Relaxed structures: Mg2ScGe

One point defect at a time was put into Mg2ScGe: Sc vacancy; Mg-on-Ge antisite. The perfect cell has 32 atoms. Its lattice was held, and the atoms relaxed.

Mg2ScGe (P4/mmm), relaxed in r2SCAN:
{"group": "P4/mmm", "cell": {"a": 4.17, "c": 4.453}, "sites": [["Ge", "1c", 0.5, 0.5, 0], ["Mg", "2e", 0, 0.5, 0.5], ["Sc", "1a", 0, 0, 0]]}

Mg2ScGe (P4/mmm), relaxed in r2SCAN+D3(BJ)-ATM:
{"group": "P4/mmm", "cell": {"a": 4.15, "c": 4.426}, "sites": [["Ge", "1c", 0.5, 0.5, 0], ["Mg", "2e", 0, 0.5, 0.5], ["Sc", "1a", 0, 0, 0]]}

A neutral Sc vacancy in Mg2ScGe (P4/mmm), 32-atom cell, relaxed in r2SCAN:
{"group": "I4/mmm", "cell": {"a": 11.796, "c": 8.907}, "sites": [["Ge", "8i", 0, 0.2599, 0], ["Ge", "8j", 0, 0.2482, 0.5], ["Mg", "16k", 0.1259, 0.3741, 0.25], ["Mg", "16m", 0.1209, 0.1209, 0.2195], ["Sc", "2b", 0, 0, 0.5], ["Sc", "4c", 0, 0.5, 0], ["Sc", "8h", 0.2387, 0.2387, 0.5]]}

A neutral Sc vacancy in Mg2ScGe (P4/mmm), 32-atom cell, relaxed in PBEsol:
{"group": "I4/mmm", "cell": {"a": 11.712, "c": 8.887}, "sites": [["Ge", "8i", 0, 0.2597, 0], ["Ge", "8j", 0, 0.2477, 0.5], ["Mg", "16k", 0.1258, 0.3742, 0.25], ["Mg", "16m", 0.1211, 0.1211, 0.2221], ["Sc", "2b", 0, 0, 0.5], ["Sc", "4c", 0, 0.5, 0], ["Sc", "8h", 0.2399, 0.2399, 0.5]]}

A neutral Mg-on-Ge antisite in Mg2ScGe (P4/mmm), 32-atom cell, relaxed in r2SCAN:
{"group": "I4/mmm", "cell": {"a": 11.796, "c": 8.907}, "sites": [["Ge", "2b", 0, 0, 0.5], ["Ge", "4c", 0, 0.5, 0], ["Ge", "8h", 0.2492, 0.2492, 0.5], ["Mg", "2a", 0, 0, 0], ["Mg", "16k", 0.1249, 0.3751, 0.25], ["Mg", "16m", 0.1249, 0.1249, 0.2475], ["Sc", "8i", 0, 0.2589, 0], ["Sc", "8j", 0, 0.2487, 0.5]]}

A neutral Mg-on-Ge antisite in Mg2ScGe (P4/mmm), 32-atom cell, relaxed in PBEsol:
{"group": "I4/mmm", "cell": {"a": 11.712, "c": 8.887}, "sites": [["Ge", "2b", 0, 0, 0.5], ["Ge", "4c", 0, 0.5, 0], ["Ge", "8h", 0.2495, 0.2495, 0.5], ["Mg", "2a", 0, 0, 0], ["Mg", "16k", 0.1248, 0.3752, 0.25], ["Mg", "16m", 0.1251, 0.1251, 0.248], ["Sc", "8i", 0, 0.2593, 0], ["Sc", "8j", 0, 0.2488, 0.5]]}

A neutral Mg-on-Ge antisite in Mg2ScGe (P4/mmm), 32-atom cell, relaxed in r2SCAN+D3(BJ)-ATM:
{"group": "I4/mmm", "cell": {"a": 11.738, "c": 8.851}, "sites": [["Ge", "2b", 0, 0, 0.5], ["Ge", "4c", 0, 0.5, 0], ["Ge", "8h", 0.2494, 0.2494, 0.5], ["Mg", "2a", 0, 0, 0], ["Mg", "16k", 0.1249, 0.3751, 0.25], ["Mg", "16m", 0.1249, 0.1249, 0.2477], ["Sc", "8i", 0, 0.2585, 0], ["Sc", "8j", 0, 0.2487, 0.5]]}
